Relaxed structures: YCuSe2

In YCuSe2, one Y atom in 8 was replaced by Sc, Zr or In. All runs used one cell of 32 atoms, in which the atoms and the lattice relaxed.

YCuSe2 (P21/c), relaxed in HSE06:
{"group": "P2_1/c", "cell": {"a": 6.655, "b": 7.294, "c": 7.036, "beta": 96.93}, "sites": [["Cu", "4e", 0.4168, 0.1567, 0.9499], ["Se", "4e", 0.0679, 0.2255, 0.9969], ["Se", "4e", 0.4049, 0.6132, 0.217], ["Y", "4e", 0.1969, 0.5439, 0.8022]]}

YCuSe2 (P21/c), relaxed in r2SCAN+D3(BJ):
{"group": "P2_1/c", "cell": {"a": 6.563, "b": 7.253, "c": 7.003, "beta": 96.3}, "sites": [["Cu", "4e", 0.4246, 0.156, 0.9524], ["Se", "4e", 0.0728, 0.2246, 0.9971], ["Se", "4e", 0.4019, 0.6123, 0.2179], ["Y", "4e", 0.1954, 0.5439, 0.8007]]}

YCuSe2 (P21/c), relaxed in HISS:
{"group": "P2_1/c", "cell": {"a": 6.676, "b": 7.286, "c": 7.026, "beta": 97.28}, "sites": [["Cu", "4e", 0.413, 0.1547, 0.9471], ["Se", "4e", 0.0676, 0.226, 0.9966], ["Se", "4e", 0.4078, 0.6149, 0.217], ["Y", "4e", 0.197, 0.5449, 0.8033]]}

Sc substituting for Y in YCuSe2 (P21/c), 1 in 8, relaxed in HSE06:
32
Lattice="5.8166 0.0168 6.9559 -6.6152 7.25 0.0238 -6.6368 -7.2695 0.0073" pbc="T T T"
Se -7.083 -1.619 0.053
Cu -2.743 -1.165 0.325
Cu -9.438 -1.152 0.387
Y -8.106 -3.943 1.414
Y -8.056 3.31 1.388
Se -4.109 -2.808 1.499
Se -4.125 4.44 1.538
Se -9.525 0.811 1.997
Se -2.891 0.802 1.982
Y -5.552 -0.326 2.133
Y 1.058 -0.314 2.106
Cu -4.227 -4.764 3.141
Cu -4.211 2.489 3.146
Se -0.87 -1.979 3.506
Se -6.573 1.986 3.481
Se 0.055 2.026 3.498
Se -7.445 -2.041 3.573
Cu -3.23 -2.466 3.819
Cu -3.184 4.773 3.837
Y -8.505 0.32 4.879
Y -1.898 0.328 4.877
Se -4.592 -0.882 5.044
Se 2.101 -0.809 4.992
Se -3.402 -4.396 5.475
Se -3.335 2.8 5.477
Sc 0.651 3.902 5.543
Y 0.641 -3.296 5.588
Cu -4.663 1.115 6.618
Cu 2.006 1.139 6.63
Se -0.397 -5.605 6.948
Se -0.328 1.708 6.902
Se -1.175 5.589 6.953

Sc substituting for Y in YCuSe2 (P21/c), 1 in 8, relaxed in PBEsol:
32
Lattice="5.7168 0.0175 6.9587 -6.4331 7.181 -0.0328 -6.4541 -7.2002 -0.0515" pbc="T T T"
Se -6.92 -1.585 -0.015
Cu -9.255 -1.168 0.269
Cu -2.743 -1.18 0.264
Y -7.862 -3.891 1.343
Y -7.814 3.293 1.318
Se -4.042 -2.811 1.465
Se -4.063 4.369 1.505
Se -9.185 0.777 1.891
Se -2.73 0.769 1.928
Y -5.389 -0.303 2.049
Y 1.036 -0.294 2.094
Cu -4.004 -4.745 3.119
Cu -3.983 2.44 3.125
Se -6.327 1.992 3.403
Se -7.238 -2.036 3.478
Se -0.856 -1.982 3.472
Se 0.114 2.03 3.48
Cu -3.199 -2.421 3.735
Cu -3.137 4.754 3.75
Y -8.221 0.309 4.781
Y -1.808 0.312 4.833
Se -4.489 -0.845 4.984
Se 2.025 -0.774 4.986
Se -3.195 -4.331 5.398
Se -3.138 2.805 5.403
Y 0.663 -3.277 5.542
Sc 0.692 3.854 5.499
Cu -4.395 1.13 6.576
Cu 2.087 1.148 6.632
Se -0.292 -5.572 6.9
Se -0.229 1.666 6.851
Se -1.112 5.558 6.889

Sc substituting for Y in YCuSe2 (P21/c), 1 in 8, relaxed in r2SCAN:
32
Lattice="5.8231 0.0187 7.013 -6.582 7.2459 -0.0078 -6.6041 -7.2658 -0.0283" pbc="T T T"
Se -7.073 -1.615 0.018
Cu -9.421 -1.133 0.328
Cu -2.758 -1.146 0.299
Y -8.052 -3.937 1.392
Y -8.001 3.311 1.366
Se -4.08 -2.798 1.495
Se -4.093 4.449 1.549
Se -9.469 0.822 1.949
Se -2.866 0.814 1.965
Y -5.52 -0.32 2.093
Y 1.055 -0.313 2.103
Cu -4.16 -4.745 3.149
Cu -4.14 2.505 3.159
Se -7.417 -2.036 3.545
Se -0.878 -1.979 3.517
Se -6.496 1.989 3.458
Se 0.097 2.025 3.504
Cu -3.231 -2.483 3.807
Cu -3.177 4.754 3.829
Y -8.431 0.32 4.87
Y -1.861 0.327 4.9
Se 2.116 -0.816 5.034
Se -4.546 -0.891 5.054
Se -3.356 -4.406 5.467
Se -3.292 2.791 5.477
Sc 0.673 3.894 5.532
Y 0.658 -3.294 5.596
Cu -4.574 1.097 6.641
Cu 2.061 1.119 6.68
Se -0.264 1.709 6.922
Se -0.333 -5.601 6.969
Se -1.16 5.589 6.977

Sc substituting for Y in YCuSe2 (P21/c), 1 in 8, relaxed in r2SCAN+D3(BJ):
32
Lattice="5.7714 0.0174 6.9598 -6.5256 7.2101 -0.0074 -6.5464 -7.2289 -0.0261" pbc="T T T"
Se -7.017 -1.603 0.014
Cu -2.751 -1.151 0.294
Cu -9.355 -1.141 0.321
Y -7.979 -3.921 1.377
Y -7.932 3.292 1.352
Se -4.066 -2.798 1.481
Se -4.081 4.411 1.522
Se -9.368 0.803 1.941
Se -2.822 0.795 1.955
Y -5.477 -0.319 2.081
Y 1.042 -0.312 2.095
Cu -4.109 -4.731 3.129
Cu -4.09 2.482 3.135
Se -6.435 1.985 3.438
Se -7.357 -2.032 3.517
Se -0.877 -1.976 3.487
Se 0.101 2.023 3.486
Cu -3.22 -2.462 3.778
Cu -3.165 4.741 3.793
Y -8.356 0.321 4.83
Y -1.842 0.328 4.86
Se -4.527 -0.871 5.011
Se 2.076 -0.8 4.989
Se -3.304 -4.371 5.434
Se -3.246 2.791 5.439
Sc 0.67 3.884 5.51
Y 0.649 -3.277 5.56
Cu -4.518 1.102 6.596
Cu 2.058 1.124 6.632
Se -0.325 -5.581 6.923
Se -0.258 1.692 6.877
Se -1.157 5.566 6.92

Sc substituting for Y in YCuSe2 (P21/c), 1 in 8, relaxed in HISS:
32
Lattice="5.8146 0.0165 6.9235 -6.6362 7.2414 0.0428 -6.6571 -7.2602 0.0263" pbc="T T T"
Se -7.102 -1.618 0.076
Cu -9.446 -1.134 0.43
Cu -2.732 -1.148 0.35
Y -8.138 -3.945 1.425
Y -8.087 3.298 1.4
Se -4.107 -2.791 1.507
Se -4.122 4.448 1.547
Se -9.579 0.824 2.021
Se -2.926 0.814 1.988
Y 1.058 -0.32 2.105
Y -5.574 -0.333 2.154
Cu -4.271 -4.742 3.128
Cu -4.257 2.503 3.134
Se -0.878 -1.973 3.501
Se -6.606 1.98 3.49
Se 0.043 2.02 3.485
Se -7.477 -2.036 3.588
Cu -3.223 -2.48 3.837
Cu -3.183 4.75 3.855
Y -8.547 0.327 4.885
Y -1.914 0.334 4.864
Se -4.599 -0.895 5.043
Se 2.113 -0.821 4.974
Se -3.449 -4.404 5.474
Se -3.38 2.783 5.476
Sc 0.63 3.908 5.535
Y 0.627 -3.284 5.582
Cu -4.72 1.097 6.597
Cu 1.971 1.12 6.594
Se -0.421 -5.594 6.932
Se -0.35 1.714 6.885
Se -1.197 5.579 6.944

Zr substituting for Y in YCuSe2 (P21/c), 1 in 8, spin-polarized, relaxed in HSE06:
32
Lattice="5.8226 0.0099 6.9379 -6.6271 7.2582 0.0215 -6.6479 -7.2764 0.0179" pbc="T T T"
Se -7.093 -1.629 0.056
Cu -2.765 -1.156 0.317
Cu -9.438 -1.139 0.386
Y -8.1 -3.957 1.426
Y -8.09 3.304 1.383
Se -4.116 -2.81 1.487
Se -4.124 4.445 1.49
Se -9.554 0.819 2.008
Se -2.9 0.804 1.967
Y -5.563 -0.331 2.13
Y 1.057 -0.308 2.111
Cu -4.228 2.501 3.115
Cu -4.264 -4.75 3.153
Se -0.898 -1.993 3.498
Se -6.587 1.987 3.468
Se 0.049 2.014 3.507
Se -7.45 -2.056 3.583
Cu -3.266 -2.49 3.842
Cu -3.175 4.769 3.835
Y -8.519 0.309 4.862
Y -1.911 0.321 4.858
Se -4.604 -0.862 5.025
Se 2.1 -0.82 4.963
Se -3.349 2.797 5.449
Se -3.362 -4.437 5.488
Y 0.636 -3.307 5.574
Zr 0.71 3.938 5.6
Cu -4.665 1.121 6.619
Cu 1.986 1.148 6.607
Se -0.391 -5.628 6.936
Se -0.351 1.681 6.886
Se -1.193 5.589 6.944

Zr substituting for Y in YCuSe2 (P21/c), 1 in 8, spin-polarized, relaxed in PBEsol:
32
Lattice="5.705 0.0089 6.9931 -6.4004 7.1805 -0.0578 -6.4258 -7.2034 -0.0552" pbc="T T T"
Se -6.901 -1.585 -0.022
Cu -9.237 -1.181 0.248
Cu -2.742 -1.177 0.219
Y -7.824 -3.905 1.346
Y -7.77 3.285 1.301
Se -4.019 -2.81 1.426
Se -4.065 4.355 1.469
Se -9.144 0.781 1.906
Se -2.687 0.757 1.928
Y -5.343 -0.313 2.028
Y 1.019 -0.296 2.105
Cu -3.938 2.424 3.127
Cu -3.991 -4.738 3.158
Se -6.28 1.981 3.392
Se -7.18 -2.051 3.475
Se -0.881 -1.994 3.482
Se 0.11 2.044 3.517
Cu -3.239 -2.428 3.735
Cu -3.107 4.727 3.748
Y -8.163 0.3 4.781
Y -1.796 0.298 4.866
Se -4.477 -0.833 4.996
Se 2.02 -0.784 4.972
Se -3.126 -4.337 5.436
Se -3.11 2.79 5.417
Zr 0.756 3.873 5.515
Y 0.659 -3.284 5.552
Cu -4.346 1.126 6.624
Cu 2.119 1.149 6.65
Se -0.277 -5.583 6.938
Se -0.195 1.651 6.859
Se -1.077 5.539 6.886

Zr substituting for Y in YCuSe2 (P21/c), 1 in 8, spin-polarized, relaxed in r2SCAN:
32
Lattice="5.8282 0.0105 7.0095 -6.582 7.2512 -0.0209 -6.6088 -7.2751 -0.0208" pbc="T T T"
Se -7.08 -1.628 0.018
Cu -9.417 -1.123 0.334
Cu -2.771 -1.142 0.272
Y -8.047 -3.962 1.395
Y -8.011 3.302 1.353
Se -4.077 -2.802 1.462
Se -4.094 4.451 1.505
Se -9.487 0.836 1.969
Se -2.864 0.802 1.954
Y -5.515 -0.335 2.08
Y 1.049 -0.31 2.112
Cu -4.139 2.505 3.129
Cu -4.204 -4.725 3.179
Se -6.491 1.98 3.44
Se -7.407 -2.056 3.543
Se -0.908 -2 3.513
Se 0.08 2.015 3.519
Cu -3.283 -2.497 3.816
Cu -3.161 4.742 3.819
Y -8.425 0.305 4.855
Y -1.867 0.31 4.898
Se 2.116 -0.825 5.005
Se -4.548 -0.872 5.054
Se -3.301 -4.437 5.502
Se -3.291 2.782 5.453
Y 0.655 -3.305 5.591
Zr 0.752 3.927 5.562
Cu -4.558 1.102 6.657
Cu 2.066 1.125 6.669
Se -0.264 1.678 6.906
Se -0.322 -5.626 6.97
Se -1.155 5.58 6.96

Zr substituting for Y in YCuSe2 (P21/c), 1 in 8, spin-polarized, relaxed in r2SCAN+D3(BJ):
32
Lattice="5.7779 0.0108 6.9613 -6.5243 7.2147 -0.0211 -6.5498 -7.2375 -0.0226" pbc="T T T"
Se -7.021 -1.615 0.011
Cu -9.349 -1.131 0.323
Cu -2.763 -1.144 0.27
Y -7.941 3.284 1.339
Y -7.971 -3.941 1.381
Se -4.062 -2.802 1.45
Se -4.08 4.413 1.487
Se -2.816 0.785 1.941
Se -9.381 0.815 1.954
Y -5.469 -0.332 2.068
Y 1.037 -0.309 2.102
Cu -4.087 2.481 3.108
Cu -4.144 -4.716 3.155
Se -6.43 1.976 3.421
Se -7.344 -2.048 3.513
Se -0.903 -1.994 3.483
Se 0.087 2.012 3.501
Cu -3.268 -2.475 3.788
Cu -3.148 4.73 3.789
Y -8.349 0.308 4.816
Y -1.849 0.311 4.858
Se -4.527 -0.849 5.012
Se 2.077 -0.807 4.968
Se -3.242 2.784 5.416
Se -3.249 -4.4 5.464
Zr 0.743 3.913 5.537
Y 0.648 -3.288 5.554
Cu -4.501 1.107 6.611
Cu 2.062 1.131 6.623
Se -0.314 -5.601 6.926
Se -0.26 1.663 6.864
Se -1.15 5.559 6.908

Zr substituting for Y in YCuSe2 (P21/c), 1 in 8, spin-polarized, relaxed in HISS:
32
Lattice="5.8195 0.0077 6.8961 -6.6572 7.2556 0.0472 -6.6726 -7.269 0.0437" pbc="T T T"
Se -7.119 -1.63 0.084
Cu -9.453 -1.12 0.434
Cu -2.76 -1.135 0.354
Y -8.136 -3.958 1.442
Y -8.134 3.297 1.402
Se -4.121 -2.793 1.506
Se -4.126 4.456 1.497
Se -9.619 0.829 2.034
Se -2.945 0.822 1.977
Y 1.055 -0.316 2.109
Y -5.597 -0.334 2.156
Cu -4.308 -4.734 3.132
Cu -4.287 2.521 3.105
Se -0.904 -1.987 3.494
Se -6.632 1.986 3.483
Se 0.039 2.007 3.489
Se -7.497 -2.044 3.604
Cu -3.253 -2.506 3.868
Cu -3.181 4.752 3.857
Y -1.93 0.331 4.84
Se 2.111 -0.836 4.943
Y -8.573 0.319 4.873
Se -4.614 -0.87 5.015
Se -3.403 2.783 5.449
Se -3.42 -4.451 5.478
Y 0.621 -3.299 5.567
Zr 0.674 3.947 5.61
Cu -4.736 1.105 6.593
Cu 1.941 1.128 6.561
Se -0.418 -5.62 6.916
Se -0.386 1.679 6.876
Se -1.235 5.589 6.94

In substituting for Y in YCuSe2 (P21/c), 1 in 8, relaxed in HSE06:
32
Lattice="5.8333 0.0718 7.003 -6.6067 7.2629 0.0574 -6.6629 -7.3146 -0.0431" pbc="T T T"
Se -7.065 -1.612 0.05
Cu -2.773 -1.2 0.344
Cu -9.424 -1.161 0.39
Y -8.132 -3.976 1.366
Y -8.057 3.313 1.413
Se -4.129 -2.834 1.519
Se -4.076 4.486 1.645
Se -9.513 0.805 1.995
Se -2.906 0.814 2.009
Y 1.083 -0.306 2.092
Y -5.526 -0.324 2.172
Cu -4.22 -4.793 3.128
Cu -4.204 2.508 3.198
Se 0.054 1.973 3.426
Se -0.838 -1.974 3.506
Se -6.572 1.992 3.496
Se -7.47 -2.057 3.557
Cu -3.187 -2.441 3.796
Cu -3.185 4.807 3.916
Y -1.879 0.345 4.871
Y -8.543 0.355 4.894
Se 2.109 -0.767 5.042
Se -4.552 -0.852 5.07
Se -3.484 -4.356 5.503
Se -3.318 2.837 5.539
In 0.551 3.947 5.548
Y 0.653 -3.264 5.592
Cu -4.663 1.133 6.626
Cu 2.04 1.113 6.708
Se -0.413 -5.57 6.909
Se -0.326 1.747 6.914
Se -1.182 5.704 7.048

In substituting for Y in YCuSe2 (P21/c), 1 in 8, relaxed in PBEsol:
32
Lattice="5.7456 0.052 6.9885 -6.4545 7.2074 -0.0068 -6.4805 -7.2314 -0.0919" pbc="T T T"
Se -6.909 -1.572 -0.026
Cu -2.78 -1.213 0.293
Cu -9.239 -1.146 0.281
Y -7.897 -3.904 1.294
Y -7.837 3.314 1.336
Se -4.074 -2.834 1.488
Se -4.036 4.417 1.569
Se -9.189 0.791 1.875
Se -2.752 0.789 1.962
Y -5.382 -0.293 2.087
Y 1.083 -0.295 2.088
Cu -3.974 -4.764 3.097
Cu -3.995 2.472 3.158
Se -7.311 -2.008 3.438
Se -6.343 2.014 3.417
Se 0.124 1.999 3.412
Se -0.814 -1.978 3.464
Cu -3.147 -2.391 3.699
Cu -3.172 4.798 3.805
Y -1.795 0.325 4.811
Y -8.289 0.369 4.787
Se -4.461 -0.836 5.01
Se 2.032 -0.75 5.026
Se -3.263 -4.316 5.424
Se -3.13 2.836 5.442
Y 0.684 -3.263 5.536
In 0.55 3.903 5.491
Cu -4.407 1.145 6.56
Cu 2.115 1.106 6.697
Se -0.288 -5.557 6.873
Se -0.237 1.661 6.866
Se -1.148 5.682 6.966

In substituting for Y in YCuSe2 (P21/c), 1 in 8, relaxed in r2SCAN:
32
Lattice="5.8501 0.0556 7.0501 -6.5995 7.2637 0.0191 -6.6312 -7.2928 -0.069" pbc="T T T"
Se -7.066 -1.602 0.009
Se -7.046 5.64 0.013
Cu -2.799 -1.18 0.325
Cu -9.414 -1.122 0.336
Y -8.088 -3.959 1.34
Y -8.029 3.322 1.392
Se -4.11 -2.819 1.525
Se -4.067 4.491 1.625
Se -9.479 0.828 1.94
Se -2.892 0.827 2
Y -5.516 -0.313 2.123
Y 1.085 -0.306 2.089
Cu -4.14 -4.763 3.139
Cu -4.152 2.529 3.196
Se 0.1 1.986 3.438
Se -7.475 -2.025 3.519
Se -0.84 -1.972 3.517
Se -6.511 2.001 3.469
Cu -3.177 -2.457 3.782
Cu -3.202 4.791 3.887
Y -1.839 0.347 4.889
Y -8.49 0.373 4.884
Se -4.522 -0.879 5.084
Se 2.125 -0.788 5.081
Se -3.412 -4.384 5.496
Se -3.288 2.82 5.52
In 0.558 3.964 5.542
Y 0.675 -3.273 5.594
Cu -4.583 1.105 6.627
Cu 2.095 1.084 6.752
Se -0.329 -5.577 6.939
Se -0.262 1.737 6.931

In substituting for Y in YCuSe2 (P21/c), 1 in 8, relaxed in r2SCAN+D3(BJ):
32
Lattice="5.7962 0.0523 6.9954 -6.539 7.2294 0.0161 -6.5702 -7.2583 -0.0651" pbc="T T T"
Se -7.008 -1.594 0.004
Se -6.981 5.618 0.005
Cu -2.787 -1.182 0.319
Cu -9.344 -1.129 0.33
Y -8.012 -3.94 1.329
Y -7.951 3.305 1.374
Se -4.094 -2.82 1.504
Se -4.055 4.452 1.595
Se -9.37 0.81 1.929
Se -2.843 0.808 1.985
Y -5.47 -0.311 2.11
Y 1.076 -0.306 2.086
Cu -4.086 -4.751 3.116
Cu -4.097 2.507 3.171
Se 0.104 1.987 3.424
Se -7.411 -2.018 3.487
Se -0.838 -1.971 3.486
Se -6.446 1.999 3.451
Cu -3.167 -2.439 3.749
Cu -3.188 4.779 3.847
Y -1.824 0.341 4.848
Y -8.409 0.37 4.841
Se -4.501 -0.862 5.038
Se 2.085 -0.773 5.032
Se -3.363 -4.351 5.459
Se -3.236 2.819 5.482
In 0.551 3.94 5.512
Y 0.668 -3.26 5.561
Cu -4.525 1.109 6.583
Cu 2.091 1.089 6.7
Se -0.322 -5.561 6.898
Se -0.258 1.709 6.89

In substituting for Y in YCuSe2 (P21/c), 1 in 8, relaxed in HISS:
32
Lattice="5.8223 0.0798 6.9742 -6.612 7.2528 0.0803 -6.681 -7.3163 -0.0256" pbc="T T T"
Se -7.078 -1.615 0.081
Se -7.013 5.616 0.07
Cu -9.43 -1.157 0.429
Cu -2.755 -1.187 0.367
Y -8.156 -3.987 1.38
Y -8.072 3.297 1.427
Se -4.121 -2.823 1.525
Se -4.063 4.496 1.668
Se -9.554 0.808 2.023
Se -2.935 0.824 2.008
Y 1.075 -0.31 2.088
Y -5.534 -0.341 2.202
Cu -4.268 -4.781 3.118
Cu -4.242 2.517 3.189
Se 0.04 1.958 3.411
Se -0.85 -1.97 3.505
Se -6.596 1.977 3.504
Se -7.478 -2.075 3.59
Cu -3.186 -2.458 3.819
Cu -3.17 4.782 3.941
Y -8.568 0.347 4.901
Y -1.895 0.354 4.862
Se 2.119 -0.772 5.025
Se -4.55 -0.849 5.068
Se -3.555 -4.348 5.504
Se -3.357 2.825 5.544
Y 0.635 -3.248 5.59
In 0.536 3.942 5.551
Cu -4.716 1.122 6.615
Cu 2.002 1.1 6.674
Se -0.451 -5.554 6.886
Se -0.346 1.768 6.894
